Computed properties of Sr2Pd3CuBi4 (P-4m2)

This crystal was built from Sr2Pd3AgBi4 (P-4m2) by replacing Ag by Cu.

r2SCAN: meta-GGA DFT (our DFT code), gave the structure
PBEsol: plane-wave DFT (our DFT code), relaxed for itself
SevenNet-0: machine-learned potential, relaxed for itself
mBEEF: meta-GGA DFT (VASP), relaxed for itself

Computing times, on virtual CPUs of a shared AMD EPYC server
Method | k-points | One run
r2SCAN (our DFT code) | 7×7×3 | 88 s on 1 CPU
r2SCAN (VASP) | 7×7×3 | not given
PBEsol (our DFT code) | 7×7×3 | 65 s on 1 CPU
r2SCAN+rVV10 (VASP) | 7×7×3 | not given
mBEEF (VASP) | 7×7×3 | not given
HSE06 (our DFT code) | 7×7×3 | 3.2 min on 8 CPUs
SevenNet-0 | n/a | under 1 s on 1 CPU
One run is the wall time to compute the 10-atom cell from scratch, at fixed geometry with those k-points, plus any analysis of its bands, orbitals and charges, which differs between methods.

A machine-learned potential finds that this structure, once disturbed, distorts and gains at least 7 meV per atom. mBEEF is a meta-GGA that was fitted to molecules, solids and adsorption together. The density of states is a broadened average over interpolated bands, and can be 20% or more from the value at the Fermi level itself.

data_Sr2Pd3CuBi4
_symmetry_space_group_name_H-M 'P-4m2'
_symmetry_Int_Tables_number 115
_cell_length_a 4.782
_cell_length_b 4.782
_cell_length_c 11.109
_cell_angle_alpha 90
_cell_angle_beta 90
_cell_angle_gamma 90
loop_
_atom_site_label
_atom_site_fract_x
_atom_site_fract_y
_atom_site_fract_z
Sr1 0 0.5 0.2355
Pd1 0 0 0
Pd2 0.5 0 0.3688
Cu1 0.5 0.5 0
Bi1 0.5 0.5 0.5
Bi2 0 0 0.5
Bi3 0.5 0 0.1246

Property | r2SCAN | PBEsol | SevenNet-0 | mBEEF
Formation energy (eV/atom) | −0.549 | −0.516 | −0.533 | −0.639
Volume per atom (Å³) | 25.40 | 24.74 | 26.20 | 25.06
Density of states at E_F (states/eV per atom) | 0.43 | 0.45 | n/a | 0.42
Highest phonon at Γ (cm⁻¹) | n/a | 163 | 149 | n/a

It has no band gap in r2SCAN, and the states at the Fermi level are mainly Bi p and Pd d. It has none in HSE06 either.

At 0 K, PBEsol finds it unstable, with imaginary vibration at the zone centre (down to 37i cm⁻¹).